Monoclinic Na2Sc2SeTe3 from first principles

Na2Sc2SeTe3 was built from Na2Ga2SeTe3 (C2) by replacing Ga by Sc.

PBEsol: plane-wave DFT (our DFT code), gave the structure
HSE06: hybrid DFT (our DFT code), at the PBEsol geometry
DD-RSH-CAM: dielectric-dependent hybrid DFT (VASP), at the PBEsol geometry

Computing times, on virtual CPUs of a shared AMD EPYC server
Method | k-points | One run
PBEsol (our DFT code) | 4×4×4 | 45 s on 1 CPU
HSE06 (our DFT code) | 2×2×2 | 42 s on 1 CPU
DD-RSH-CAM (VASP) | 2×2×2 | not given
One run is the wall time to compute the 8-atom cell from scratch, at fixed geometry with those k-points, plus any analysis of its bands, orbitals and charges, which differs between methods. One run of DD-RSH-CAM (VASP) leaves out the run for its permittivity.

Spin-orbit coupling is left out of the properties listed below, though the crystal holds Te. DD-RSH-CAM is a range-separated dielectric-dependent hybrid on PBE, with full exact exchange at short range and a share 1/ε∞ at long range. Its range is here the published mean, and isn't fitted. By the cell's electronic permittivity in r2SCAN, 1/ε∞ is 18.3%.

Band gap (eV): PBEsol gives 1.93, HSE06 gives 2.80, DD-RSH-CAM gives 3.39
Formation energy (eV/atom): PBEsol gives −1.039
Volume per atom (Å³): PBEsol gives 32.97
Mean static permittivity: PBEsol gives 11.0
Harmonic-mean electron mass (m_e): PBEsol gives 1.850

In PBEsol the gap is indirect; the valence edge is mainly Te p; the conduction edge is mainly Sc d. OptPBE-vdW in the program VASP has no result, as it relaxes the crystal to another structure. r2SCAN in our DFT code has no result, as it relaxes the crystal to another structure.

At 0 K, PBEsol finds it unstable against strain.

The crystal is monoclinic (C2). Its primitive cell in POSCAR format:
Na2Sc2SeTe3
1.0
5.9212 -3.7046 -0.5378
5.9212 3.7046 -0.5378
-3.7064 0 6.349
Na Sc Se Te
2 2 1 3
Direct
0.1068 0.1025 0.8443
0.8975 0.8932 0.1557
0.643 0.5891 0.376
0.4109 0.357 0.624
0.7292 0.2708 0.5
0.3109 0.6891 0
0.5245 0.9738 0.7171
0.0262 0.4755 0.2829

Na has 1 Se at 2.90 and 3 Te at 3.12 to 3.13 Å; Sc has 1 Se at 2.54 and 3 Te at 2.77 Å.